Relaxed structures: Y2IrRh

In Y2IrRh, one Rh atom in 8 was replaced by Fe, Pt or Au. All runs used one cell of 32 atoms, in which the atoms and the lattice relaxed.

Y2IrRh (P4/mmm), relaxed in r2SCAN:
{"group": "P4/mmm", "cell": {"a": 4.861, "c": 3.375}, "sites": [["Ir", "1c", 0.5, 0.5, 0], ["Rh", "1a", 0, 0, 0], ["Y", "2e", 0, 0.5, 0.5]]}

Y2IrRh (P4/mmm), relaxed in PBEsol:
{"group": "P4/mmm", "cell": {"a": 4.818, "c": 3.34}, "sites": [["Ir", "1c", 0.5, 0.5, 0], ["Rh", "1a", 0, 0, 0], ["Y", "2e", 0, 0.5, 0.5]]}

Y2IrRh (P4/mmm), relaxed in r2SCAN+rVV10:
{"group": "P4/mmm", "cell": {"a": 4.841, "c": 3.361}, "sites": [["Ir", "1c", 0.5, 0.5, 0], ["Rh", "1a", 0, 0, 0], ["Y", "2e", 0, 0.5, 0.5]]}

Y2IrRh (P4/mmm), relaxed in HSEsol:
{"group": "P4/mmm", "cell": {"a": 4.802, "c": 3.341}, "sites": [["Ir", "1c", 0.5, 0.5, 0], ["Rh", "1a", 0, 0, 0], ["Y", "2e", 0, 0.5, 0.5]]}

Y2IrRh (P4/mmm), relaxed in HSE06:
{"group": "P4/mmm", "cell": {"a": 4.845, "c": 3.372}, "sites": [["Ir", "1c", 0.5, 0.5, 0], ["Rh", "1a", 0, 0, 0], ["Y", "2e", 0, 0.5, 0.5]]}

Fe substituting for Rh in Y2IrRh (P4/mmm), 1 in 8, spin-polarized, relaxed in r2SCAN:
{"group": "I4/mmm", "cell": {"a": 9.761, "c": 13.459}, "sites": [["Fe", "2a", 0, 0, 0], ["Ir", "8f", 0.25, 0.25, 0.25], ["Ir", "8h", 0.2488, 0.2488, 0], ["Rh", "2b", 0, 0, 0.5], ["Rh", "4c", 0, 0.5, 0], ["Rh", "4d", 0, 0.5, 0.25], ["Rh", "4e", 0, 0, 0.2439], ["Y", "16n", 0, 0.2487, 0.3747], ["Y", "16n", 0, 0.2546, 0.126]]}

Fe substituting for Rh in Y2IrRh (P4/mmm), 1 in 8, spin-polarized, relaxed in PBEsol:
{"group": "I4/mmm", "cell": {"a": 9.58, "c": 13.467}, "sites": [["Fe", "2a", 0, 0, 0], ["Ir", "8f", 0.25, 0.25, 0.25], ["Ir", "8h", 0.2499, 0.2499, 0], ["Rh", "2b", 0, 0, 0.5], ["Rh", "4c", 0, 0.5, 0], ["Rh", "4d", 0, 0.5, 0.25], ["Rh", "4e", 0, 0, 0.2502], ["Y", "16n", 0, 0.2483, 0.1242], ["Y", "16n", 0, 0.2503, 0.3748]]}

Fe substituting for Rh in Y2IrRh (P4/mmm), 1 in 8, spin-polarized, relaxed in r2SCAN+rVV10:
{"group": "I4/mmm", "cell": {"a": 9.722, "c": 13.405}, "sites": [["Fe", "2a", 0, 0, 0], ["Ir", "8f", 0.25, 0.25, 0.25], ["Ir", "8h", 0.2488, 0.2488, 0], ["Rh", "2b", 0, 0, 0.5], ["Rh", "4c", 0, 0.5, 0], ["Rh", "4d", 0, 0.5, 0.25], ["Rh", "4e", 0, 0, 0.2443], ["Y", "16n", 0, 0.2488, 0.3747], ["Y", "16n", 0, 0.2544, 0.126]]}

Fe substituting for Rh in Y2IrRh (P4/mmm), 1 in 8, spin-polarized, relaxed in HSE06 (doubtful):
{"group": "I4/mmm", "cell": {"a": 9.746, "c": 13.444}, "sites": [["Fe", "2a", 0, 0, 0], ["Ir", "8f", 0.25, 0.25, 0.25], ["Ir", "8h", 0.2487, 0.2487, 0], ["Rh", "2b", 0, 0, 0.5], ["Rh", "4c", 0, 0.5, 0], ["Rh", "4d", 0, 0.5, 0.25], ["Rh", "4e", 0, 0, 0.2451], ["Y", "16n", 0, 0.2488, 0.3749], ["Y", "16n", 0, 0.2554, 0.1263]]}

Pt substituting for Rh in Y2IrRh (P4/mmm), 1 in 8, relaxed in r2SCAN:
{"group": "I4/mmm", "cell": {"a": 9.742, "c": 13.486}, "sites": [["Ir", "8f", 0.25, 0.25, 0.25], ["Ir", "8h", 0.2492, 0.2492, 0.5], ["Pt", "2a", 0, 0, 0], ["Rh", "2b", 0, 0, 0.5], ["Rh", "4c", 0, 0.5, 0], ["Rh", "4d", 0, 0.5, 0.25], ["Rh", "4e", 0, 0, 0.2503], ["Y", "16n", 0, 0.2495, 0.3751], ["Y", "16n", 0, 0.2512, 0.1254]]}

Pt substituting for Rh in Y2IrRh (P4/mmm), 1 in 8, relaxed in PBEsol:
{"group": "I4/mmm", "cell": {"a": 9.654, "c": 13.357}, "sites": [["Ir", "8f", 0.25, 0.25, 0.25], ["Ir", "8h", 0.2493, 0.2493, 0.5], ["Pt", "2a", 0, 0, 0], ["Rh", "2b", 0, 0, 0.5], ["Rh", "4c", 0, 0.5, 0], ["Rh", "4d", 0, 0.5, 0.25], ["Rh", "4e", 0, 0, 0.2501], ["Y", "16n", 0, 0.2495, 0.3751], ["Y", "16n", 0, 0.2513, 0.1254]]}

Pt substituting for Rh in Y2IrRh (P4/mmm), 1 in 8, relaxed in r2SCAN+rVV10:
{"group": "I4/mmm", "cell": {"a": 9.703, "c": 13.431}, "sites": [["Ir", "8f", 0.25, 0.25, 0.25], ["Ir", "8h", 0.2492, 0.2492, 0.5], ["Pt", "2a", 0, 0, 0], ["Rh", "2b", 0, 0, 0.5], ["Rh", "4c", 0, 0.5, 0], ["Rh", "4d", 0, 0.5, 0.25], ["Rh", "4e", 0, 0, 0.2502], ["Y", "16n", 0, 0.2495, 0.3751], ["Y", "16n", 0, 0.2512, 0.1254]]}

Pt substituting for Rh in Y2IrRh (P4/mmm), 1 in 8, relaxed in HSEsol:
{"group": "I4/mmm", "cell": {"a": 9.631, "c": 13.34}, "sites": [["Ir", "8f", 0.25, 0.25, 0.25], ["Ir", "8h", 0.2493, 0.2493, 0.5], ["Pt", "2a", 0, 0, 0], ["Rh", "2b", 0, 0, 0.5], ["Rh", "4c", 0, 0.5, 0], ["Rh", "4d", 0, 0.5, 0.25], ["Rh", "4e", 0, 0, 0.25], ["Y", "16n", 0, 0.2494, 0.3751], ["Y", "16n", 0, 0.2514, 0.1255]]}

Pt substituting for Rh in Y2IrRh (P4/mmm), 1 in 8, relaxed in HSE06:
{"group": "I4/mmm", "cell": {"a": 9.715, "c": 13.47}, "sites": [["Ir", "8f", 0.25, 0.25, 0.25], ["Ir", "8h", 0.2492, 0.2492, 0.5], ["Pt", "2a", 0, 0, 0], ["Rh", "2b", 0, 0, 0.5], ["Rh", "4c", 0, 0.5, 0], ["Rh", "4d", 0, 0.5, 0.25], ["Rh", "4e", 0, 0, 0.2502], ["Y", "16n", 0, 0.2494, 0.3751], ["Y", "16n", 0, 0.2513, 0.1255]]}

Au substituting for Rh in Y2IrRh (P4/mmm), 1 in 8, relaxed in r2SCAN:
{"group": "I4/mmm", "cell": {"a": 9.761, "c": 13.506}, "sites": [["Au", "2a", 0, 0, 0], ["Ir", "8f", 0.25, 0.25, 0.25], ["Ir", "8h", 0.2495, 0.2495, 0.5], ["Rh", "2b", 0, 0, 0.5], ["Rh", "4c", 0, 0.5, 0], ["Rh", "4d", 0, 0.5, 0.25], ["Rh", "4e", 0, 0, 0.25], ["Y", "16n", 0, 0.2488, 0.3752], ["Y", "16n", 0, 0.2541, 0.1266]]}

Au substituting for Rh in Y2IrRh (P4/mmm), 1 in 8, relaxed in PBEsol:
{"group": "I4/mmm", "cell": {"a": 9.67, "c": 13.382}, "sites": [["Au", "2a", 0, 0, 0], ["Ir", "8f", 0.25, 0.25, 0.25], ["Ir", "8h", 0.2496, 0.2496, 0.5], ["Rh", "2b", 0, 0, 0.5], ["Rh", "4c", 0, 0.5, 0], ["Rh", "4d", 0, 0.5, 0.25], ["Rh", "4e", 0, 0, 0.2498], ["Y", "16n", 0, 0.2489, 0.3752], ["Y", "16n", 0, 0.2541, 0.1267]]}

Au substituting for Rh in Y2IrRh (P4/mmm), 1 in 8, relaxed in r2SCAN+rVV10:
{"group": "I4/mmm", "cell": {"a": 9.722, "c": 13.45}, "sites": [["Au", "2a", 0, 0, 0], ["Ir", "8f", 0.25, 0.25, 0.25], ["Ir", "8h", 0.2495, 0.2495, 0.5], ["Rh", "2b", 0, 0, 0.5], ["Rh", "4c", 0, 0.5, 0], ["Rh", "4d", 0, 0.5, 0.25], ["Rh", "4e", 0, 0, 0.2499], ["Y", "16n", 0, 0.2489, 0.3752], ["Y", "16n", 0, 0.2541, 0.1266]]}

Au substituting for Rh in Y2IrRh (P4/mmm), 1 in 8, relaxed in HSEsol:
{"group": "I4/mmm", "cell": {"a": 9.654, "c": 13.353}, "sites": [["Au", "2a", 0, 0, 0], ["Ir", "8f", 0.25, 0.25, 0.25], ["Ir", "8h", 0.2494, 0.2494, 0.5], ["Rh", "2b", 0, 0, 0.5], ["Rh", "4c", 0, 0.5, 0], ["Rh", "4d", 0, 0.5, 0.25], ["Rh", "4e", 0, 0, 0.2499], ["Y", "16n", 0, 0.2488, 0.3752], ["Y", "16n", 0, 0.2544, 0.1266]]}

Au substituting for Rh in Y2IrRh (P4/mmm), 1 in 8, relaxed in HSE06:
{"group": "I4/mmm", "cell": {"a": 9.74, "c": 13.478}, "sites": [["Au", "2a", 0, 0, 0], ["Ir", "8f", 0.25, 0.25, 0.25], ["Ir", "8h", 0.2494, 0.2494, 0.5], ["Rh", "2b", 0, 0, 0.5], ["Rh", "4c", 0, 0.5, 0], ["Rh", "4d", 0, 0.5, 0.25], ["Rh", "4e", 0, 0, 0.25], ["Y", "16n", 0, 0.2488, 0.3752], ["Y", "16n", 0, 0.2544, 0.1266]]}
